Relaxed structures: Ga2B4N3As3

In Ga2B4N3As3, every Ga atom was replaced by Al or In. Each began in the structure of Ga2B4N3As3, and the atoms and the lattice relaxed within its symmetry.

Ga2B4N3As3 (Amm2), unstable to distortion according to a learned potential, relaxed in rVV10:
{"group": "Amm2", "cell": {"a": 6.984, "b": 3.219, "c": 16.783}, "sites": [["As", "2a", 0, 0, 0.59], ["As", "2b", 0.5, 0, 0.4053], ["As", "2b", 0.5, 0, 0.7214], ["B", "2a", 0, 0, 0.0264], ["B", "2b", 0.5, 0, 0.2859], ["B", "2b", 0.5, 0, 0.5998], ["B", "2b", 0.5, 0, 0.9733], ["Ga", "2a", 0, 0, 0.3884], ["Ga", "2a", 0, 0, 0.727], ["N", "2a", 0, 0, 0.2798], ["N", "2a", 0, 0, 0.943], ["N", "2b", 0.5, 0, 0.0597]]}

Al2B4N3As3 (Amm2), unstable to distortion according to a learned potential, relaxed in r2SCAN+D3(BJ):
{"group": "Amm2", "cell": {"a": 6.668, "b": 3.158, "c": 16.493}, "sites": [["Al", "2a", 0, 0, 0.2667], ["Al", "2a", 0, 0, 0.6104], ["As", "2a", 0, 0, 0.4071], ["As", "2b", 0.5, 0, 0.2805], ["As", "2b", 0.5, 0, 0.5966], ["B", "2a", 0, 0, 0.9739], ["B", "2b", 0.5, 0, 0.0286], ["B", "2b", 0.5, 0, 0.4025], ["B", "2b", 0.5, 0, 0.7156], ["N", "2a", 0, 0, 0.0588], ["N", "2a", 0, 0, 0.7177], ["N", "2b", 0.5, 0, 0.9416]]}

Al2B4N3As3 (Amm2), unstable to distortion according to a learned potential, relaxed in rVV10:
{"group": "Amm2", "cell": {"a": 6.894, "b": 3.189, "c": 16.657}, "sites": [["Al", "2a", 0, 0, 0.2674], ["Al", "2a", 0, 0, 0.611], ["As", "2a", 0, 0, 0.4079], ["As", "2b", 0.5, 0, 0.28], ["As", "2b", 0.5, 0, 0.5959], ["B", "2a", 0, 0, 0.9746], ["B", "2b", 0.5, 0, 0.0278], ["B", "2b", 0.5, 0, 0.4017], ["B", "2b", 0.5, 0, 0.7151], ["N", "2a", 0, 0, 0.0593], ["N", "2a", 0, 0, 0.7182], ["N", "2b", 0.5, 0, 0.9411]]}

In2B4N3As3 (Amm2), unstable to distortion according to a learned potential, relaxed in rVV10:
{"group": "Amm2", "cell": {"a": 6.746, "b": 3.371, "c": 17.746}, "sites": [["As", "2a", 0, 0, 0.5901], ["As", "2b", 0.5, 0, 0.4009], ["As", "2b", 0.5, 0, 0.7172], ["B", "2a", 0, 0, 0.0344], ["B", "2b", 0.5, 0, 0.2801], ["B", "2b", 0.5, 0, 0.5929], ["B", "2b", 0.5, 0, 0.9686], ["In", "2a", 0, 0, 0.3961], ["In", "2a", 0, 0, 0.7259], ["N", "2a", 0, 0, 0.2852], ["N", "2a", 0, 0, 0.9579], ["N", "2b", 0.5, 0, 0.0507]]}

Al2B4N3As3 (Amm2), held on the lattice of Ga2B4N3As3, relaxed in r2SCAN+D3(BJ):
{"group": "Amm2", "cell": {"a": 6.84, "b": 3.179, "c": 16.573}, "sites": [["Al", "2a", 0, 0, 0.388], ["Al", "2a", 0, 0, 0.7317], ["As", "2a", 0, 0, 0.591], ["As", "2b", 0.5, 0, 0.4051], ["As", "2b", 0.5, 0, 0.7213], ["B", "2a", 0, 0, 0.0243], ["B", "2b", 0.5, 0, 0.2859], ["B", "2b", 0.5, 0, 0.5993], ["B", "2b", 0.5, 0, 0.9731], ["N", "2a", 0, 0, 0.2808], ["N", "2a", 0, 0, 0.9395], ["N", "2b", 0.5, 0, 0.0599]]}

Al2B4N3As3 (Amm2), held on the lattice of Ga2B4N3As3, relaxed in rVV10:
{"group": "Amm2", "cell": {"a": 6.978, "b": 3.219, "c": 16.783}, "sites": [["Al", "2a", 0, 0, 0.3882], ["Al", "2a", 0, 0, 0.732], ["As", "2a", 0, 0, 0.591], ["As", "2b", 0.5, 0, 0.4051], ["As", "2b", 0.5, 0, 0.7211], ["B", "2a", 0, 0, 0.0243], ["B", "2b", 0.5, 0, 0.2857], ["B", "2b", 0.5, 0, 0.5993], ["B", "2b", 0.5, 0, 0.9731], ["N", "2a", 0, 0, 0.2811], ["N", "2a", 0, 0, 0.9398], ["N", "2b", 0.5, 0, 0.0594]]}
